SrFeOS (Pmmm)

The starting structure is that of SrFeO2 (P4/mmm), with 1/2 of the O replaced by S in one ordered arrangement.

Method
Structure relaxed by PBE in the program VASP. Relaxed separately: the machine-learned potential PET-OMat-S.

Computing times, on virtual CPUs of a shared server
Method | k-points | One run
PBE (VASP) | 9×9×8 | 3.4 min on 1 CPU
PET-OMat-S | n/a | under 1 s on 1 CPU
One run is the wall time to compute the 4-atom cell from scratch, at fixed geometry with those k-points, plus any analysis of its bands, orbitals and charges, which differs between methods.

A machine-learned potential finds that this structure, once disturbed, distorts and gains at least 168 meV per atom. The density of states is a broadened average over interpolated bands, and can be 20% or more from the value at the Fermi level itself. The formation energy's elemental references include the S8 molecule. The Fermi velocity is from interpolated bands, which at times puts it 10 to 20% too low. Bulk SrFeOS was computed with parallel spins. At its relaxed geometry under PBE, the lower of two antiparallel starts ends about 30 meV per magnetic atom higher, and no other order was tried.

Structure
{"space_group": "Pmmm (No. 47)", "abc_angstrom": [3.96, 4.118, 4.598], "angles": [90, 90, 90], "sites": [["O", "1b", 0.5, 0, 0], ["S", "1c", 0, 0, 0.5], ["Fe", "1a", 0, 0, 0], ["Sr", "1h", 0.5, 0.5, 0.5]]}

Properties
Formation energy (eV/atom): PBE gives −1.297
Spin moment per atom (μB): PBE gives 0.80
Volume per atom (Å³): PBE gives 18.75, PET-OMat-S gives 20.16
Density of states at E_F (states/eV per atom): PBE gives 0.49
Mean Fermi velocity (10⁵ m/s): PBE gives 3.2

It has no band gap in PBE, and the states at the Fermi level are mainly Fe d.

Stability
At 0 K, PET-OMat-S finds it unstable, with imaginary vibration at the zone centre (down to 149i cm⁻¹).